Relaxed structures: Ba2NbRuO6

In Ba2NbRuO6, one Ba atom in 8 was replaced by Y or La. All runs used one cell of 40 atoms, in which the atoms and the lattice relaxed.

Y substituting for Ba in Ba2NbRuO6 (Fm-3m), 1 in 8, spin-polarized, relaxed in PBE:
40
Lattice="-0.0007 -0.0156 8.1324 -5.7458 5.7534 -0.0105 -5.7526 -5.7602 0.0116" pbc="T T T"
Ba -5.68 -2.822 0.01
Ba -8.609 0.002 0.006
O -2.838 2.741 0
O -8.631 2.863 0.008
O -1.54 1.353 1.876
O -4.314 -4.302 2.03
Nb -2.89 -2.856 2.003
O -7.21 -1.508 2.042
O -4.3 -1.46 2.03
O -1.476 -1.448 1.988
Ru -5.745 -0.02 2.025
Ru -0.02 -0.021 2.02
O -7.21 1.45 2.022
O -4.283 1.411 1.953
O -4.286 4.275 2
Nb -2.905 2.878 2.054
O -2.868 -2.876 4.036
Ba -2.894 -0.035 4.044
Ba -5.785 2.827 4.046
O -2.88 2.824 4.012
Ba -5.733 -2.884 4.065
Ba -8.585 0.022 4.05
O -5.712 0.009 4.107
O -0.028 -0.018 4.097
Nb -5.716 5.71 6.045
Ru -2.881 -2.89 6.112
O -4.351 -1.481 6.109
O -7.188 -1.415 6.08
Nb -5.724 -0.044 6.133
O -10.072 1.361 6.097
O -7.109 1.433 6.101
Ru -2.877 2.859 6.084
O -4.376 4.29 6.102
O -1.517 -1.354 6.179
O -4.209 1.301 6.228
O -1.452 1.385 6.202
Y -2.519 0.404 8.018
O -5.764 -0.049 8.119
O -0.166 0.009 8.103
Ba -5.776 2.843 8.125

La substituting for Ba in Ba2NbRuO6 (Fm-3m), 1 in 8, spin-polarized, relaxed in PBE:
{"group": "P-43m", "cell": {"a": 8.133}, "sites": [["Ba", "1b", 0.5, 0.5, 0.5], ["Ba", "3c", 0, 0.5, 0.5], ["Ba", "3d", 0, 0, 0.5], ["La", "1a", 0, 0, 0], ["Nb", "4e", 0.2498, 0.2498, 0.7502], ["O", "12i", 0.002, 0.2427, 0.7573], ["O", "12i", 0.2484, 0.2484, 0.5047], ["Ru", "4e", 0.2492, 0.2492, 0.2492]]}
